Orthorhombic Zr2CSi from first principles

This crystal was built from Hf2CSi (Pmm2; itself made from TiSi by substitution) by replacing Hf by Zr.

GPAW relaxed the cell in PBE, with GPAW's PBE PAW data sets, plane waves to 550 eV, Gaussian smearing of 0.1 eV. A copy was also relaxed with the machine-learned potential PET-MAD-S 1.6.

Computing times, on virtual CPUs of a shared server
Method | k-points | One run
PBE (GPAW) | 13×13×6 | 3.8 min on 2 CPUs
PET-MAD-S 1.6 | n/a | under 1 s on 1 CPU
One run is the wall time to compute the 4-atom cell from scratch, at fixed geometry with those k-points, plus any analysis of its bands, orbitals and charges, which differs between methods.

A machine-learned potential finds that this structure, once disturbed, distorts and gains at least 443 meV per atom. The density of states is a broadened average over interpolated bands, and can be 20% or more from the value at the Fermi level itself. The orbitals' densities at the program's own Fermi level add up to more than the PBE density of states. Two such values in three are over 10% too low, and some by half. The formation energy's elemental references include diamond-cubic C. The Fermi velocity is from interpolated bands, which at times puts it 10 to 20% too low.

Formation energy (eV/atom): PBE gives −0.339, PET-MAD-S 1.6 gives −0.324
Volume per atom (Å³): PBE gives 16.74, PET-MAD-S 1.6 gives 16.92
Density of states at E_F (states/eV per atom): PBE gives 0.34
Mean Fermi velocity (10⁵ m/s): PBE gives 2.6

It has no band gap in PBE, and the states at the Fermi level are mainly Zr d.

At 0 K, PET-MAD-S 1.6 finds it unstable, with imaginary vibration at the zone centre (down to 48i cm⁻¹).

data_Zr2CSi
_symmetry_space_group_name_H-M 'Pmm2'
_symmetry_Int_Tables_number 25
_cell_length_a 3.057
_cell_length_b 3.222
_cell_length_c 6.796
_cell_angle_alpha 90
_cell_angle_beta 90
_cell_angle_gamma 90
loop_
_atom_site_label
_atom_site_fract_x
_atom_site_fract_y
_atom_site_fract_z
C1 0.5 0 0.358
Si1 0.5 0.5 0.8375
Zr1 0 0 0.1059
Zr2 0 0.5 0.4956